Relaxed structures: CdI2

Sheets with different numbers of (0001) layers were taken from layered CdI2, stacked as in the bulk. Each sheet stands free in vacuum, and its atoms and in-plane lattice relaxed.

CdI2 (R-3m), relaxed in HSE06+D3 (VASP):
{"group": "R-3m", "cell": {"a": 4.274, "c": 105.767}, "sites": [["Cd", "3a", 0, 0, 0], ["Cd", "6c", 0, 0, 0.4], ["Cd", "6c", 0, 0, 0.4667], ["I", "6c", 0, 0, 0.0828], ["I", "6c", 0, 0, 0.1495], ["I", "6c", 0, 0, 0.2162], ["I", "6c", 0, 0, 0.2828], ["I", "6c", 0, 0, 0.3495]]}

CdI2 (R-3m), relaxed in r2SCAN+D3(BJ)-ATM (our DFT code):
{"group": "R-3m", "cell": {"a": 4.262, "c": 104.505}, "sites": [["Cd", "3a", 0, 0, 0], ["Cd", "6c", 0, 0, 0.4], ["Cd", "6c", 0, 0, 0.4667], ["I", "6c", 0, 0, 0.0831], ["I", "6c", 0, 0, 0.1498], ["I", "6c", 0, 0, 0.2164], ["I", "6c", 0, 0, 0.2831], ["I", "6c", 0, 0, 0.3498]]}

A sheet of CdI2 (R-3m), 1 layer, relaxed in HSE06+D3 (VASP):
3
Lattice="4.2734 0 0 -2.1367 3.7009 0 0 0 16.4985" pbc="T T F"
I 0 2.467 6.534
Cd 0 0 8.249
I 2.137 1.234 9.964

A sheet of CdI2 (R-3m), 1 layer, relaxed in rVV10 (our DFT code):
3
Lattice="4.3032 0 0 -2.1516 3.7267 0 0 0 16.4985" pbc="T T F"
I 0 2.484 6.492
Cd 0 0 8.249
I 2.152 1.242 10.006

A sheet of CdI2 (R-3m), 1 layer, relaxed in r2SCAN+D3(BJ) (our DFT code):
3
Lattice="4.2586 0 0 -2.1293 3.688 0 0 0 16.4985" pbc="T T F"
I 0 2.459 6.527
Cd 0 0 8.249
I 2.129 1.229 9.972

A sheet of CdI2 (R-3m), 1 layer, relaxed in r2SCAN+D3(BJ)-ATM (our DFT code):
3
Lattice="4.2619 0 0 -2.131 3.691 0 0 0 16.4985" pbc="T T F"
I 0 2.461 6.528
Cd 0 0 8.249
I 2.131 1.23 9.97

A sheet of CdI2 (R-3m), 2 layers, relaxed in HSE06+D3 (VASP):
6
Lattice="4.2749 0 0 -2.1375 3.7022 0 0 0 23.3092" pbc="T T F"
I 0 2.468 6.43
Cd 0 0 8.143
I 2.137 1.234 9.849
I 0 2.468 13.46
Cd 2.137 1.234 15.167
I 0 0 16.879

A sheet of CdI2 (R-3m), 2 layers, relaxed in rVV10 (our DFT code):
6
Lattice="4.3065 0 0 -2.1532 3.7295 0 0 0 23.3092" pbc="T T F"
I 0 2.486 6.477
Cd 0 0 8.232
I 2.153 1.243 9.986
I 0 2.486 13.322
Cd 2.153 1.243 15.078
I 0 0 16.833

A sheet of CdI2 (R-3m), 2 layers, relaxed in r2SCAN+D3(BJ) (our DFT code):
6
Lattice="4.2574 0 0 -2.1287 3.687 0 0 0 23.3092" pbc="T T F"
I 0 2.458 6.469
Cd 0 0 8.191
I 2.129 1.229 9.909
I 0 2.458 13.4
Cd 2.129 1.229 15.119
I 0 0 16.84

A sheet of CdI2 (R-3m), 2 layers, relaxed in r2SCAN+D3(BJ)-ATM (our DFT code):
6
Lattice="4.2617 0 0 -2.1309 3.6908 0 0 0 23.3092" pbc="T T F"
I 0 2.461 6.444
Cd 0 0 8.165
I 2.131 1.23 9.884
I 0 2.461 13.426
Cd 2.131 1.23 15.145
I 0 0 16.865

A sheet of CdI2 (R-3m), 3 layers, relaxed in HSE06+D3 (VASP):
9
Lattice="4.278 0 0 -2.139 3.7049 0 0 0 30.1122" pbc="T T F"
I 0 2.47 6.295
Cd 0 0 8.007
I 2.139 1.235 9.712
I 0 2.47 13.357
Cd 2.139 1.235 15.061
I 0 0 16.765
I 0 2.47 20.4
Cd 2.139 1.235 22.105
I 0 0 23.816

A sheet of CdI2 (R-3m), 3 layers, relaxed in rVV10 (our DFT code):
9
Lattice="4.3069 0 0 -2.1534 3.7299 0 0 0 30.1122" pbc="T T F"
I 0 2.487 6.469
Cd 0 0 8.223
I 2.153 1.243 9.978
I 0 2.487 13.306
Cd 2.153 1.243 15.06
I 0 0 16.813
I 0 2.487 20.134
Cd 2.153 1.243 21.889
I 0 0 23.644

A sheet of CdI2 (R-3m), 3 layers, relaxed in r2SCAN+D3(BJ) (our DFT code):
9
Lattice="4.259 0 0 -2.1295 3.6884 0 0 0 30.1122" pbc="T T F"
I 0 2.459 6.427
Cd 0 0 8.148
I 2.129 1.229 9.865
I 0 2.459 13.342
Cd 2.129 1.229 15.058
I 0 0 16.773
I 0 2.459 20.25
Cd 2.129 1.229 21.967
I 0 0 23.688

A sheet of CdI2 (R-3m), 3 layers, relaxed in r2SCAN+D3(BJ)-ATM (our DFT code):
9
Lattice="4.2602 0 0 -2.1301 3.6894 0 0 0 30.1122" pbc="T T F"
I 0 2.46 6.349
Cd 0 0 8.071
I 2.13 1.23 9.791
I 0 2.46 13.337
Cd 2.13 1.23 15.057
I 0 0 16.777
I 0 2.46 20.324
Cd 2.13 1.23 22.044
I 0 0 23.766

A sheet of CdI2 (R-3m), 4 layers, relaxed in HSE06+D3 (VASP):
12
Lattice="4.2798 0 0 -2.1399 3.7064 0 0 0 36.9178" pbc="T T F"
I 0 2.471 6.246
Cd 0 0 7.956
I 2.14 1.235 9.66
I 0 2.471 13.275
Cd 2.14 1.235 14.977
I 0 0 16.677
I 0 2.471 20.246
Cd 2.14 1.235 21.946
I 0 0 23.648
I 0 2.471 27.258
Cd 2.14 1.235 28.961
I 0 0 30.672

A sheet of CdI2 (R-3m), 4 layers, relaxed in rVV10 (our DFT code):
12
Lattice="4.3071 0 0 -2.1535 3.73 0 0 0 36.9178" pbc="T T F"
I 0 2.487 6.448
Cd 0 0 8.203
I 2.154 1.243 9.958
I 0 2.487 13.29
Cd 2.154 1.243 15.045
I 0 0 16.799
I 0 2.487 20.124
Cd 2.154 1.243 21.879
I 0 0 23.633
I 0 2.487 26.959
Cd 2.154 1.243 28.714
I 0 0 30.469

A sheet of CdI2 (R-3m), 4 layers, relaxed in r2SCAN+D3(BJ) (our DFT code):
12
Lattice="4.2564 0 0 -2.1282 3.6862 0 0 0 36.9178" pbc="T T F"
I 0 2.457 6.344
Cd 0 0 8.067
I 2.128 1.229 9.785
I 0 2.457 13.28
Cd 2.128 1.229 14.998
I 0 0 16.716
I 0 2.457 20.203
Cd 2.128 1.229 21.921
I 0 0 23.639
I 0 2.457 27.136
Cd 2.128 1.229 28.855
I 0 0 30.577

A sheet of CdI2 (R-3m), 4 layers, relaxed in r2SCAN+D3(BJ)-ATM (our DFT code):
12
Lattice="4.2618 0 0 -2.1309 3.6908 0 0 0 36.9178" pbc="T T F"
I 0 2.461 6.278
Cd 0 0 7.999
I 2.131 1.23 9.717
I 0 2.461 13.255
Cd 2.131 1.23 14.974
I 0 0 16.692
I 0 2.461 20.227
Cd 2.131 1.23 21.946
I 0 0 23.664
I 0 2.461 27.204
Cd 2.131 1.23 28.923
I 0 0 30.644
